Relaxed structures: Ni2Cu3

A uniaxial stress strained Ni2Cu3 along [100]. Positive strain is tensile. Indices refer to the conventional cell of the ordered crystal (C2/m). On the cubic axes of the simpler crystal in which Ni and Cu aren't told apart, [100] is of the type <332>. The atoms and the rest of the lattice relaxed, so that the only stress is the imposed one.

Ni2Cu3 (C2/m), relaxed in r2SCAN (VASP):
{"group": "C2/m", "cell": {"a": 8.288, "b": 2.493, "c": 6.113, "beta": 119.47}, "sites": [["Cu", "2c", 0, 0, 0.5], ["Cu", "4i", 0.0997, 0.5, 0.9023], ["Ni", "4i", 0.2019, 0, 0.3055]]}

Ni2Cu3 (C2/m), -1% uniaxial strain along [100], relaxed in r2SCAN (VASP):
{"group": "C2/m", "cell": {"a": 8.205, "b": 2.495, "c": 6.112, "beta": 118.95}, "sites": [["Cu", "2c", 0, 0, 0.5], ["Cu", "4i", 0.0997, 0.5, 0.9021], ["Ni", "4i", 0.2018, 0, 0.3053]]}

Ni2Cu3 (C2/m), -1% uniaxial strain along [100], relaxed in PBEsol (GPAW):
{"group": "C2/m", "cell": {"a": 8.198, "b": 2.491, "c": 6.104, "beta": 118.98}, "sites": [["Cu", "2c", 0, 0, 0.5], ["Cu", "4i", 0.0996, 0.5, 0.9021], ["Ni", "4i", 0.2019, 0, 0.3056]]}

Ni2Cu3 (C2/m), -2% uniaxial strain along [100], relaxed in r2SCAN (VASP):
{"group": "C2/m", "cell": {"a": 8.123, "b": 2.497, "c": 6.114, "beta": 118.47}, "sites": [["Cu", "2c", 0, 0, 0.5], ["Cu", "4i", 0.0997, 0.5, 0.9019], ["Ni", "4i", 0.2018, 0, 0.3052]]}

Ni2Cu3 (C2/m), -2% uniaxial strain along [100], relaxed in PBEsol (GPAW):
{"group": "C2/m", "cell": {"a": 8.115, "b": 2.493, "c": 6.106, "beta": 118.51}, "sites": [["Cu", "2c", 0, 0, 0.5], ["Cu", "4i", 0.0997, 0.5, 0.9019], ["Ni", "4i", 0.2019, 0, 0.3055]]}

Ni2Cu3 (C2/m), -3% uniaxial strain along [100], relaxed in r2SCAN (VASP):
{"group": "C2/m", "cell": {"a": 8.04, "b": 2.499, "c": 6.119, "beta": 118.02}, "sites": [["Cu", "2c", 0, 0, 0.5], ["Cu", "4i", 0.0997, 0.5, 0.9017], ["Ni", "4i", 0.2018, 0, 0.3051]]}

Ni2Cu3 (C2/m), -3% uniaxial strain along [100], relaxed in PBEsol (GPAW):
{"group": "C2/m", "cell": {"a": 8.032, "b": 2.496, "c": 6.111, "beta": 118.07}, "sites": [["Cu", "2c", 0, 0, 0.5], ["Cu", "4i", 0.0997, 0.5, 0.9017], ["Ni", "4i", 0.2019, 0, 0.3053]]}

Ni2Cu3 (C2/m), -3% uniaxial strain along [100], other dimensions held, relaxed in r2SCAN (VASP):
{"group": "C2/m", "cell": {"a": 8.04, "b": 2.493, "c": 6.069, "beta": 118.73}, "sites": [["Cu", "2c", 0, 0, 0.5], ["Cu", "4i", 0.0997, 0.5, 0.9017], ["Ni", "4i", 0.2016, 0, 0.3048]]}

Ni2Cu3 (C2/m), -3% uniaxial strain along [100], other dimensions held, relaxed in PBEsol (GPAW):
{"group": "C2/m", "cell": {"a": 8.032, "b": 2.489, "c": 6.062, "beta": 118.75}, "sites": [["Cu", "2c", 0, 0, 0.5], ["Cu", "4i", 0.0997, 0.5, 0.9018], ["Ni", "4i", 0.2017, 0, 0.305]]}
